Relaxed structures: PdSe5

In PdSe5, every Se atom was replaced by S or Te. Each began in the structure of PdSe5, and the atoms and the lattice relaxed within its symmetry.

PdSe5 (C2/m), unstable to distortion according to a learned potential, relaxed in PBEsol (VASP):
{"group": "C2/m", "cell": {"a": 7.232, "b": 3.705, "c": 9.594, "beta": 94.16}, "sites": [["Pd", "2a", 0, 0, 0], ["Se", "2c", 0, 0, 0.5], ["Se", "4i", 0.1137, 0.5, 0.3288], ["Se", "4i", 0.133, 0.5, 0.8667]]}

PdSe5 (C2/m), unstable to distortion according to a learned potential, relaxed in r2SCAN (VASP) (doubtful: it relaxed to a cell whose proportions differ from the given one's by over 8%):
{"group": "C2/m", "cell": {"a": 8.147, "b": 3.685, "c": 9.608, "beta": 95.86}, "sites": [["Pd", "2a", 0, 0, 0], ["Se", "2c", 0, 0, 0.5], ["Se", "4i", 0.0992, 0.5, 0.3286], ["Se", "4i", 0.1121, 0.5, 0.8645]]}

PdSe5 (C2/m), unstable to distortion according to a learned potential, relaxed in TM (VASP) (doubtful: it relaxed to a cell whose proportions differ from the given one's by over 8%):
{"group": "C2/m", "cell": {"a": 7.73, "b": 3.66, "c": 9.539, "beta": 95.81}, "sites": [["Pd", "2a", 0, 0, 0], ["Se", "2c", 0, 0, 0.5], ["Se", "4i", 0.1032, 0.5, 0.3266], ["Se", "4i", 0.1263, 0.5, 0.8666]]}

PdS5 (C2/m), unstable to distortion according to a learned potential, relaxed in r2SCAN (VASP) (doubtful: it relaxed to a cell whose proportions differ from the given one's by over 8%):
{"group": "C2/m", "cell": {"a": 8.416, "b": 3.425, "c": 8.785, "beta": 97.3}, "sites": [["Pd", "2a", 0, 0, 0], ["S", "2c", 0, 0, 0.5], ["S", "4i", 0.0852, 0.5, 0.3336], ["S", "4i", 0.0926, 0.5, 0.8507]]}

PdS5 (C2/m), unstable to distortion according to a learned potential, relaxed in TM (VASP):
{"group": "C2/m", "cell": {"a": 7.977, "b": 3.394, "c": 8.681, "beta": 97.42}, "sites": [["Pd", "2a", 0, 0, 0], ["S", "2c", 0, 0, 0.5], ["S", "4i", 0.0885, 0.5, 0.3304], ["S", "4i", 0.1069, 0.5, 0.8526]]}

PdTe5 (C2/m), relaxed in PBEsol (VASP):
{"group": "C2/m", "cell": {"a": 7.378, "b": 4.105, "c": 10.895, "beta": 91.52}, "sites": [["Pd", "2a", 0, 0, 0], ["Te", "2c", 0, 0, 0.5], ["Te", "4i", 0.1405, 0.5, 0.3224], ["Te", "4i", 0.1511, 0.5, 0.8804]]}

PdTe5 (C2/m), relaxed in TM (VASP):
{"group": "C2/m", "cell": {"a": 7.465, "b": 4.07, "c": 10.981, "beta": 92.14}, "sites": [["Pd", "2a", 0, 0, 0], ["Te", "2c", 0, 0, 0.5], ["Te", "4i", 0.1284, 0.5, 0.3214], ["Te", "4i", 0.1486, 0.5, 0.881]]}
